Relaxed structures: Ta2NiAs

In Ta2NiAs, every Ta atom was replaced by Ti, V or Mo. Each began in the structure of Ta2NiAs, and the atoms and the lattice relaxed within its symmetry.

Ti2NiAs (P21/m), relaxed in PBEsol (GPAW):
{"group": "P2_1/m", "cell": {"a": 4.968, "b": 3.575, "c": 6.995, "beta": 110.66}, "sites": [["As", "2e", 0.1306, 0.75, 0.7929], ["Ni", "2e", 0.3636, 0.25, 0.6958], ["Ti", "2e", 0.2322, 0.75, 0.4303], ["Ti", "2e", 0.2949, 0.25, 0.0789]]}

V2NiAs (P21/m), unstable to distortion according to a learned potential, relaxed in PBEsol (GPAW):
{"group": "P2_1/m", "cell": {"a": 5.025, "b": 3.548, "c": 6.1, "beta": 107.31}, "sites": [["As", "2e", 0.3495, 0.25, 0.2161], ["Ni", "2e", 0.3578, 0.25, 0.7146], ["V", "2e", 0.1558, 0.75, 0.4213], ["V", "2e", 0.1648, 0.75, 0.9111]]}

Mo2NiAs (P21/m), relaxed in PBEsol (GPAW):
{"group": "P2_1/m", "cell": {"a": 5.124, "b": 3.923, "c": 5.665, "beta": 103.94}, "sites": [["As", "2e", 0.3421, 0.25, 0.2217], ["Mo", "2e", 0.1009, 0.75, 0.4043], ["Mo", "2e", 0.1902, 0.75, 0.9091], ["Ni", "2e", 0.4029, 0.25, 0.6671]]}

Mo2NiAs (P21/m), held on the lattice of Ta2NiAs, relaxed in r2SCAN (VASP):
{"group": "P2_1/m", "cell": {"a": 5.121, "b": 3.58, "c": 7.052, "beta": 109.9}, "sites": [["As", "2e", 0.3174, 0.25, 0.2051], ["Mo", "2e", 0.1473, 0.75, 0.4405], ["Mo", "2e", 0.2032, 0.75, 0.9026], ["Ni", "2e", 0.3912, 0.25, 0.7163]]}

Mo2NiAs (P21/m), held on the lattice of Ta2NiAs, relaxed in PBEsol (GPAW):
{"group": "P2_1/m", "cell": {"a": 5.092, "b": 3.58, "c": 7.01, "beta": 109.88}, "sites": [["As", "2e", 0.3168, 0.25, 0.2064], ["Mo", "2e", 0.1501, 0.75, 0.4402], ["Mo", "2e", 0.2067, 0.75, 0.9049], ["Ni", "2e", 0.3887, 0.25, 0.714]]}
